Relaxed structures: BaLaCuS2Se

One point defect at a time was put into BaLaCuS2Se: Ba vacancy; S interstitial. The perfect cell has 36 atoms. Its lattice was held, and the atoms relaxed.

BaLaCuS2Se (Cmcm), relaxed in r2SCAN+D3(BJ)-ATM:
{"group": "Cmcm", "cell": {"a": 4.174, "b": 13.666, "c": 11.065}, "sites": [["Ba", "4c", 0, 0.2439, 0.25], ["Cu", "4c", 0, 0.4685, 0.75], ["La", "4a", 0, 0, 0], ["S", "8f", 0, 0.369, 0.5796], ["Se", "4c", 0, 0.0752, 0.75]]}

A neutral Ba vacancy in BaLaCuS2Se (Cmcm), 36-atom cell, spin-polarized, relaxed in r2SCAN:
{"group": "Amm2", "cell": {"a": 11.13, "b": 12.57, "c": 13.775}, "sites": [["Ba", "2a", 0, 0, 0.5741], ["Ba", "4d", 0, 0.1684, 0.0776], ["Ba", "4e", 0.5, 0.1748, 0.5909], ["Cu", "2a", 0, 0, 0.8636], ["Cu", "2b", 0.5, 0, 0.8044], ["Cu", "4d", 0, 0.1672, 0.3625], ["Cu", "4e", 0.5, 0.1701, 0.2987], ["La", "4c", 0.2534, 0, 0.3277], ["La", "8f", 0.2482, 0.164, 0.8362], ["S", "4c", 0.1636, 0, 0.9653], ["S", "4c", 0.3311, 0, 0.7034], ["S", "8f", 0.1684, 0.1655, 0.462], ["S", "8f", 0.327, 0.1733, 0.2086], ["Se", "2a", 0, 0, 0.2576], ["Se", "2b", 0.5, 0, 0.408], ["Se", "4d", 0, 0.1656, 0.7576], ["Se", "4e", 0.5, 0.165, 0.9035]]}

A neutral Ba vacancy in BaLaCuS2Se (Cmcm), 36-atom cell, spin-polarized, relaxed in PBEsol (doubtful):
{"group": "Amm2", "cell": {"a": 10.985, "b": 12.387, "c": 13.548}, "sites": [["Ba", "2a", 0, 0, 0.5732], ["Ba", "4d", 0, 0.1687, 0.0762], ["Ba", "4e", 0.5, 0.1747, 0.5908], ["Cu", "2a", 0, 0, 0.8618], ["Cu", "2b", 0.5, 0, 0.8047], ["Cu", "4d", 0, 0.1672, 0.3604], ["Cu", "4e", 0.5, 0.1708, 0.3045], ["La", "4c", 0.2547, 0, 0.3255], ["La", "8f", 0.2505, 0.1646, 0.836], ["S", "4c", 0.1634, 0, 0.9656], ["S", "4c", 0.3325, 0, 0.7022], ["S", "8f", 0.1681, 0.1646, 0.4618], ["S", "8f", 0.3292, 0.1736, 0.2072], ["Se", "2a", 0, 0, 0.256], ["Se", "2b", 0.5, 0, 0.4096], ["Se", "4d", 0, 0.1655, 0.7571], ["Se", "4e", 0.5, 0.1622, 0.9095]]}

A neutral Ba vacancy in BaLaCuS2Se (Cmcm), 36-atom cell, spin-polarized, relaxed in r2SCAN+D3(BJ)-ATM:
{"group": "Amm2", "cell": {"a": 11.065, "b": 12.522, "c": 13.666}, "sites": [["Ba", "2a", 0, 0, 0.5751], ["Ba", "4d", 0, 0.1686, 0.0785], ["Ba", "4e", 0.5, 0.1744, 0.5896], ["Cu", "2a", 0, 0, 0.8646], ["Cu", "2b", 0.5, 0, 0.8034], ["Cu", "4d", 0, 0.1672, 0.3633], ["Cu", "4e", 0.5, 0.1702, 0.2982], ["La", "4c", 0.2538, 0, 0.3269], ["La", "8f", 0.2488, 0.1642, 0.8363], ["S", "4c", 0.1646, 0, 0.9668], ["S", "4c", 0.3303, 0, 0.7018], ["S", "8f", 0.1696, 0.1652, 0.4632], ["S", "8f", 0.3263, 0.1733, 0.2067], ["Se", "2a", 0, 0, 0.258], ["Se", "2b", 0.5, 0, 0.4076], ["Se", "4d", 0, 0.1655, 0.7584], ["Se", "4e", 0.5, 0.1641, 0.9045]]}

A neutral S interstitial in BaLaCuS2Se (Cmcm), 36-atom cell, relaxed in r2SCAN:
37
Lattice="6.285 -6.8874 0 -6.285 -6.8874 0 0 0 -11.1299" pbc="T T T"
S 4.15 -5.082 -10.361
S -4.213 -5.073 -10.282
S -0.026 -5.094 -10.252
Ba -0.024 -10.399 -8.509
Cu 4.143 -6.517 -8.523
Ba 2.046 -3.492 -8.486
Se -2.128 -7.916 -8.437
Se 2.073 -7.948 -8.372
Cu -4.216 -6.454 -8.398
Cu -0.018 -6.472 -8.374
Se -0.028 -1.013 -8.357
Ba -2.104 -3.551 -8.289
S 4.142 -5.108 -6.723
S -4.097 -5.163 -6.486
S -0.026 -5.132 -6.487
La 2.197 -6.744 -5.667
La 0.017 -13.647 -5.579
La -2.066 -7.085 -5.61
S -0.876 -9.888 -5.434
S -4.299 -8.642 -4.656
S 4.199 -8.604 -4.715
S 0.281 -8.426 -4.421
Ba -0.04 -3.325 -2.867
Se -0.02 -12.709 -2.764
Cu -4.239 -7.304 -2.774
Cu 4.169 -7.289 -2.812
Se -2.135 -5.86 -2.836
Se 2.047 -5.847 -2.797
Ba 2.125 -10.255 -2.705
Ba -2.142 -10.262 -2.59
Cu -0.087 -7.191 -2.546
S -4.235 -8.668 -0.881
S 4.171 -8.663 -0.932
S -0.032 -8.688 -0.785
La 2.066 -6.89 -0.01
La 6.259 -6.898 -0.02
La -2.142 -6.831 -0.017

A neutral S interstitial in BaLaCuS2Se (Cmcm), 36-atom cell, relaxed in PBEsol:
37
Lattice="6.1937 -6.7739 0 -6.1937 -6.7739 0 0 0 -10.9851" pbc="T T T"
La 6.176 -6.781 -10.983
S 4.091 -4.976 -10.218
S -4.138 -4.973 -10.145
S -0.028 -4.996 -10.119
Ba -0.022 -10.232 -8.408
Cu 4.082 -6.414 -8.412
Ba 1.999 -3.431 -8.373
Se -2.094 -7.807 -8.342
Se 2.046 -7.824 -8.261
Cu -4.143 -6.36 -8.289
Cu -0.017 -6.386 -8.272
Ba -2.067 -3.493 -8.193
Se -0.029 -0.984 -8.214
S 4.029 -4.996 -6.635
S -4.012 -5.06 -6.406
S -0.037 -5.05 -6.405
La 2.134 -6.664 -5.568
La 0.005 -13.351 -5.483
La -2.037 -6.995 -5.55
S -0.918 -9.872 -5.422
S -4.257 -8.488 -4.597
S 4.149 -8.452 -4.634
S 0.25 -8.365 -4.378
Cu 4.115 -7.135 -2.756
Se -2.091 -5.758 -2.82
Se 2.026 -5.729 -2.757
Ba -0.035 -3.255 -2.823
Se -0.012 -12.471 -2.696
Ba 2.113 -10.077 -2.653
Cu -4.171 -7.156 -2.733
Ba -2.097 -10.068 -2.583
Cu -0.054 -7.077 -2.539
S -4.173 -8.535 -0.873
S 4.122 -8.523 -0.907
S -0.02 -8.555 -0.78
La 2.041 -6.767 -0.009
La -2.103 -6.72 -0.034

A neutral S interstitial in BaLaCuS2Se (Cmcm), 36-atom cell, relaxed in r2SCAN+D3(BJ)-ATM:
37
Lattice="6.2609 -6.8329 0 -6.2609 -6.8329 0 0 0 -11.0651" pbc="T T T"
S 4.133 -5.022 -10.317
S -4.194 -5.011 -10.236
S -0.028 -5.033 -10.204
Ba -0.026 -10.308 -8.476
Cu 4.123 -6.459 -8.483
Se -2.121 -7.849 -8.386
Ba 2.033 -3.45 -8.439
Se 2.06 -7.882 -8.32
Cu -4.197 -6.386 -8.348
Cu -0.02 -6.407 -8.323
Se -0.028 -0.993 -8.303
Ba -2.095 -3.505 -8.24
S 4.112 -5.051 -6.689
S -4.075 -5.099 -6.436
S -0.029 -5.071 -6.435
La -2.056 -7.034 -5.575
La 2.184 -6.69 -5.628
La 0.014 -13.521 -5.545
S -0.875 -9.845 -5.413
S 4.184 -8.551 -4.698
S -4.287 -8.59 -4.644
S 0.282 -8.382 -4.397
Ba -0.04 -3.311 -2.855
Cu -4.221 -7.261 -2.758
Cu 4.153 -7.241 -2.793
Se -2.125 -5.822 -2.822
Se 2.042 -5.803 -2.778
Se -0.018 -12.612 -2.744
Ba 2.121 -10.186 -2.682
Ba -2.13 -10.186 -2.57
Cu -0.08 -7.149 -2.527
S -4.22 -8.62 -0.863
S 4.158 -8.614 -0.912
S -0.03 -8.64 -0.763
La -2.132 -6.776 -0.017
La 2.059 -6.835 -0.008
La 6.236 -6.846 -0.018
